Relaxed structures: InGaP2

In InGaP2, one Ga atom in 8 (site 1 of 2) was replaced by Fe or Ru. All runs used one cell of 32 atoms, in which the atoms and the lattice relaxed.

Fe substituting for Ga (site 1 of 2) in InGaP2 (P1), 1 in 8, spin-polarized, relaxed in r2SCAN (VASP):
32
Lattice="-6.6369 -6.0076 -0.0088 -5.4391 2.0024 -6.8688 7.8329 -2.0007 -6.8495" pbc="T T T"
Fe -4.227 -6.006 -13.71
Ga -1.257 -4.007 -12.047
P 1.096 0.002 -11.763
In -4.866 -4.016 -10.348
In 1.778 -1.987 -10.339
P -2.356 -4.005 -9.965
P 4.288 -1.999 -9.953
P -2.364 0.003 -9.957
In -1.782 -6.004 -8.529
In -8.437 -4.004 -8.53
In -1.796 -2.002 -8.532
P 0.713 -6.012 -7.995
P -5.938 -4.015 -8.032
P 0.699 -1.993 -8.025
P -5.926 0.005 -8.004
Ga -5.418 -6.008 -6.823
Ga 1.218 -3.993 -6.825
Ga -5.419 -2.014 -6.833
P -3.095 -6.008 -6.335
P -9.765 -4.006 -6.345
P 3.539 -4.001 -6.326
P -3.098 -2.004 -6.336
Ga -2.454 -4.006 -5.181
Ga 4.182 -2.001 -5.165
Ga -2.45 0.004 -5.187
P -0.109 -4.006 -4.86
P -6.745 -1.999 -4.869
P -0.106 0.001 -4.85
In -6.068 -3.998 -3.469
In 0.563 -2.008 -3.458
P -3.554 -4.005 -3.1
In -2.982 -2.002 -1.669

Fe substituting for Ga (site 1 of 2) in InGaP2 (P1), 1 in 8, spin-polarized, relaxed in PBEsol (VASP):
32
Lattice="-6.5993 -5.9759 -0.0119 -5.4113 1.9915 -6.8381 7.7837 -1.9884 -6.8112" pbc="T T T"
Ga -1.261 -3.991 -11.996
P 1.112 0 -11.756
In -4.85 -4.011 -10.307
In 1.759 -1.964 -10.296
P -2.351 -3.987 -9.916
P 4.258 -1.986 -9.901
P -2.355 0.006 -9.909
In -1.762 -5.972 -8.485
In -8.408 -3.984 -8.474
In -1.795 -1.99 -8.49
P -5.915 -3.994 -7.998
P 0.689 -1.981 -7.991
P 0.718 -6.019 -7.925
P -5.88 0.048 -7.938
Ga -5.39 -5.976 -6.793
Fe -11.994 -3.984 -6.838
Ga 1.206 -3.979 -6.804
Ga -5.397 -1.994 -6.813
P -3.076 -5.978 -6.306
P -9.763 -3.983 -6.32
P 3.517 -3.979 -6.293
P -3.086 -1.991 -6.304
Ga -2.443 -3.985 -5.158
Ga -2.443 0.016 -5.171
Ga 4.169 -1.991 -5.138
P -0.108 -3.985 -4.835
P -6.71 -1.991 -4.849
P -0.108 0.003 -4.822
In -6.039 -3.974 -3.439
In 0.551 -1.998 -3.428
P -3.534 -3.983 -3.08
In -2.951 -1.989 -1.659

Ru substituting for Ga (site 1 of 2) in InGaP2 (P1), 1 in 8, spin-polarized, relaxed in r2SCAN (VASP):
32
Lattice="-6.6011 -6.0432 0.0011 -5.4002 2.0149 -6.8244 7.8003 -2.0121 -6.8234" pbc="T T T"
Ga -1.269 -4.036 -11.994
P 1.189 -0.002 -11.781
In -4.824 -4.046 -10.3
In 1.779 -2.007 -10.31
P -2.323 -4.031 -9.895
P 4.282 -2.017 -9.891
P -2.301 0.005 -9.919
In -1.754 -6.043 -8.473
In -8.406 -4.031 -8.473
In -1.782 -2.006 -8.485
P -5.91 -4.063 -7.984
P 0.707 -1.977 -7.991
P 0.745 -6.023 -7.884
P -5.843 -0.015 -7.891
Ga -5.385 -6.041 -6.767
Ga 1.221 -3.965 -6.788
Ga -5.387 -2.072 -6.784
P -3.066 -6.038 -6.289
P -9.818 -4.033 -6.314
P 3.534 -4.018 -6.295
P -3.074 -2.025 -6.29
Ga 4.205 -2.011 -5.176
Ga -2.463 0.007 -5.163
Ga -2.423 -4.029 -5.149
P -0.087 -4.014 -4.814
P -6.722 -2.037 -4.83
P -0.113 0.014 -4.808
In -6.03 -4.02 -3.411
In 0.577 -2.005 -3.424
P -3.516 -4.024 -3.07
In -2.943 -2.015 -1.647
Ru -0.015 0 -0.059

Ru substituting for Ga (site 1 of 2) in InGaP2 (P1), 1 in 8, spin-polarized, relaxed in PBEsol (VASP):
32
Lattice="-6.5738 -6.012 -0.0029 -5.3794 2.0017 -6.7985 7.7732 -2.0119 -6.8037" pbc="T T T"
Ga -1.26 -4.032 -11.96
P 1.2 -0.011 -11.766
In -4.808 -4.045 -10.263
In 1.774 -2.001 -10.275
P -2.313 -4.02 -9.866
P 4.267 -2.015 -9.861
P -2.29 0 -9.887
In -1.778 -2.003 -8.457
In -1.743 -6.022 -8.446
In -8.378 -4.018 -8.435
P -5.888 -4.047 -7.959
P 0.703 -1.974 -7.967
P 0.748 -6.021 -7.852
P -5.811 -0.005 -7.865
Ga 1.221 -3.957 -6.77
Ga -5.366 -2.062 -6.763
Ga -5.363 -6.016 -6.746
P -3.051 -6.013 -6.272
P -9.8 -4.014 -6.297
P 3.527 -4.007 -6.277
P -3.061 -2.014 -6.27
Ga 4.2 -2.004 -5.161
Ga -2.411 -4.014 -5.135
Ga -2.451 0.009 -5.148
P -0.083 -4.008 -4.805
P -6.693 -2.025 -4.813
P -0.111 0.01 -4.787
In -6.002 -4.001 -3.393
In 0.578 -2.006 -3.415
P -3.497 -4.005 -3.059
In -2.925 -2.003 -1.64
Ru -0.019 -0.002 -0.07
